Crystal record: W3ZrSi5 (Cm)

W3ZrSi5 was derived from W3GeSi5 (Cm; itself made from WSi2 by substitution) by replacing Ge by Zr.

Method
We optimised the atoms and lattice with plane-wave r2SCAN in VASP, keeping the symmetry. For comparison we relaxed it with PBEsol (GPAW) and the machine-learned potential SevenNet-l3i5.

Computing times, on virtual CPUs of a shared Intel Xeon server
Method | k-points | One run
r2SCAN (VASP) | 11×11×4 | not given
PBEsol (GPAW) | 11×11×4 | 3.8 min on 8 CPUs
r2SCAN+rVV10 (VASP) | 11×11×4 | not given
SevenNet-l3i5 | n/a | under 1 s on 1 CPU
One run is the wall time to compute the 9-atom cell from scratch, at fixed geometry with those k-points, plus any analysis of its bands, orbitals and charges, which differs between methods.

The density of states is a broadened average over interpolated bands, and can be 20% or more from the value at the Fermi level itself.

Properties
Property | Method and value
Formation energy (eV/atom) | r2SCAN gives −0.187, PBEsol gives −0.307, SevenNet-l3i5 gives −0.314
Volume per atom (Å³) | r2SCAN gives 14.97, PBEsol gives 14.81, SevenNet-l3i5 gives 15.09
Bulk modulus (GPa) | SevenNet-l3i5 gives 183
Density of states at E_F (states/eV per atom) | r2SCAN gives 0.35, PBEsol gives 0.40

It has no band gap in r2SCAN, and the states at the Fermi level are mainly W d.

Stability
At 0 K, SevenNet-l3i5 finds no imaginary vibration in a supercell of 36 atoms.

Structure
The crystal is monoclinic (Cm). Its primitive cell in extended XYZ format, in Å:
9
Lattice="4.4897 -1.6563 0.3372 4.4897 1.6563 0.3372 -3.2027 0 8.8208" pbc="T T T"
Si 2.775 0 1.103
Si 5.269 0 2.464
Si 1.36 0 4.09
Si 3.91 0 5.284
Si 0.892 0 7.548
Zr 3.462 0 7.952
W 0.212 0 0.248
W 7.809 0 3.668
W 6.398 0 6.298